Monoclinic K2SrCdNiS4 from first principles

This crystal was modelled from K2SrZn2S4 (C2/m) by replacing Zn by Cd, then replacing 50% of the Cd by Ni in an ordered pattern.

Structure relaxed by PBEsol in our DFT code. Also run on that structure: BEEF-vdW (VASP). Relaxed separately: the machine-learned potential MACE-MPA-0.

Computing times, on virtual CPUs of a shared Intel Xeon server
Method | k-points | One run
PBEsol (our DFT code) | 8×5×8 | 5.4 min on 2 CPUs
BEEF-vdW (VASP) | 8×5×8 | not given
HSE06 (our DFT code) | 8×5×8 | 6.5 min on 16 CPUs
N12-SX (VASP) | 4×3×4 | not given
MACE-MPA-0 | n/a | under 1 s on 1 CPU
PBEsol+DMFT (w2dynamics) | 8×6×8 | not given
One run is the wall time to compute the 9-atom cell from scratch, at fixed geometry with those k-points, plus any analysis of its bands, orbitals and charges, which differs between methods. DMFT's k-points and times are for primitive cells, which can have fewer atoms, and one run covers its bands and all the iterations of its loop.

The formation energy's elemental references include the S8 molecule. BEEF-vdW is a GGA with nonlocal correlation for dispersion forces, fitted with surface chemistry in mind. Bulk K2SrCdNiS4 was computed with parallel spins. At its relaxed geometry under PBEsol, the lower of two antiparallel starts ends within 15 meV per magnetic atom, so the true order is left open.

The crystal is monoclinic (Cm). Its primitive cell in POSCAR format:
K2SrCdNiS4
1.0
0 4.0546 0
-3.0247 0 7.0469
7.8925 -2.0273 0.1842
S K Ni Cd Sr
4 2 1 1 1
Direct
0.2188 0.1931 0.4375
0.7996 0.8649 0.5993
0.4677 0.2287 0.9355
0.5196 0.7338 0.0391
0.1248 0.5472 0.2497
0.8791 0.4333 0.7582
0.3239 0.0259 0.6478
0.6704 0.984 0.3409
0.996 0.9892 0.9919

At 0 K, MACE-MPA-0 finds no imaginary vibration in a supercell of 18 atoms. Its PBEsol energy of mixing from K2SrCd2S4 and K2SrNi2S4 in the C2/m structure is +59 meV/atom.

Method | Formation energy (eV/atom) | Spin moment per atom (μB) | Volume per atom (Å³) | Bulk modulus (GPa)
PBEsol | −1.026 | 0.22 | 25.31 | n/a
MACE-MPA-0 | −1.012 | n/a | 27.11 | 19
BEEF-vdW | n/a | 0.22 | n/a | n/a

It has no band gap in PBEsol, and the states at the Fermi level are mainly Ni d and S p. Dynamical mean-field theory (PBEsol+DMFT in w2dynamics; U = 8.5 eV and J = 0.93 eV on Ni d; a static U of 3 eV on S p) describes the paramagnet at 600 K. Such results depend on U and J, and some true Mott insulators stay metals. The paramagnet is a metal whose quasiparticles are damped, so its mass enhancement is rough. It has a mass enhancement of 2.8 and unscreened d moments of up to 1.0 μB.